Relaxed structures: MgZn4O5

A uniaxial stress strained MgZn4O5 along [001]. Positive strain is tensile. The atoms and the rest of the lattice relaxed, so that the only stress is the imposed one.

MgZn4O5 (I-4m2), -0.75% uniaxial strain along [001], relaxed in r2SCAN (VASP):
{"group": "I-4m2", "cell": {"a": 3.238, "c": 22.57}, "sites": [["Mg", "2a", 0, 0, 0], ["O", "2c", 0, 0.5, 0.25], ["O", "4f", 0, 0.5, 0.0489], ["O", "4f", 0, 0.5, 0.6496], ["Zn", "4e", 0, 0, 0.1998], ["Zn", "4e", 0, 0, 0.4007]]}

MgZn4O5 (I-4m2), -0.75% uniaxial strain along [001], relaxed in PBEsol (Quantum ESPRESSO):
{"group": "I-4m2", "cell": {"a": 3.241, "c": 22.44}, "sites": [["Mg", "2a", 0, 0, 0], ["O", "2c", 0, 0.5, 0.25], ["O", "4f", 0, 0.5, 0.0495], ["O", "4f", 0, 0.5, 0.65], ["Zn", "4e", 0, 0, 0.2], ["Zn", "4e", 0, 0, 0.4002]]}

MgZn4O5 (I-4m2), -1.5% uniaxial strain along [001], relaxed in r2SCAN (VASP):
{"group": "I-4m2", "cell": {"a": 3.249, "c": 22.399}, "sites": [["Mg", "2a", 0, 0, 0], ["O", "2c", 0, 0.5, 0.25], ["O", "4f", 0, 0.5, 0.0488], ["O", "4f", 0, 0.5, 0.6495], ["Zn", "4e", 0, 0, 0.1997], ["Zn", "4e", 0, 0, 0.4008]]}

MgZn4O5 (I-4m2), -1.5% uniaxial strain along [001], relaxed in PBEsol (Quantum ESPRESSO):
{"group": "I-4m2", "cell": {"a": 3.251, "c": 22.271}, "sites": [["Mg", "2a", 0, 0, 0], ["O", "2c", 0, 0.5, 0.25], ["O", "4f", 0, 0.5, 0.0495], ["O", "4f", 0, 0.5, 0.6499], ["Zn", "4e", 0, 0, 0.2], ["Zn", "4e", 0, 0, 0.4002]]}

MgZn4O5 (I-4m2), -2.25% uniaxial strain along [001], relaxed in r2SCAN (VASP):
{"group": "I-4m2", "cell": {"a": 3.26, "c": 22.229}, "sites": [["Mg", "2a", 0, 0, 0], ["O", "2c", 0, 0.5, 0.25], ["O", "4f", 0, 0.5, 0.0489], ["O", "4f", 0, 0.5, 0.6497], ["Zn", "4e", 0, 0, 0.1998], ["Zn", "4e", 0, 0, 0.4006]]}

MgZn4O5 (I-4m2), -2.25% uniaxial strain along [001], relaxed in PBEsol (Quantum ESPRESSO):
{"group": "I-4m2", "cell": {"a": 3.262, "c": 22.101}, "sites": [["Mg", "2a", 0, 0, 0], ["O", "2c", 0, 0.5, 0.25], ["O", "4f", 0, 0.5, 0.0494], ["O", "4f", 0, 0.5, 0.6499], ["Zn", "4e", 0, 0, 0.1999], ["Zn", "4e", 0, 0, 0.4002]]}

MgZn4O5 (I-4m2), -2.25% uniaxial strain along [001], other dimensions held, relaxed in r2SCAN (VASP):
{"group": "I-4m2", "cell": {"a": 3.228, "c": 22.229}, "sites": [["Mg", "2a", 0, 0, 0], ["O", "2c", 0, 0.5, 0.25], ["O", "4f", 0, 0.5, 0.0488], ["O", "4f", 0, 0.5, 0.6495], ["Zn", "4e", 0, 0, 0.1997], ["Zn", "4e", 0, 0, 0.4008]]}

MgZn4O5 (I-4m2), -2.25% uniaxial strain along [001], other dimensions held, relaxed in PBEsol (Quantum ESPRESSO):
{"group": "I-4m2", "cell": {"a": 3.231, "c": 22.101}, "sites": [["Mg", "2a", 0, 0, 0], ["O", "2c", 0, 0.5, 0.25], ["O", "4f", 0, 0.5, 0.0494], ["O", "4f", 0, 0.5, 0.6499], ["Zn", "4e", 0, 0, 0.1999], ["Zn", "4e", 0, 0, 0.4003]]}
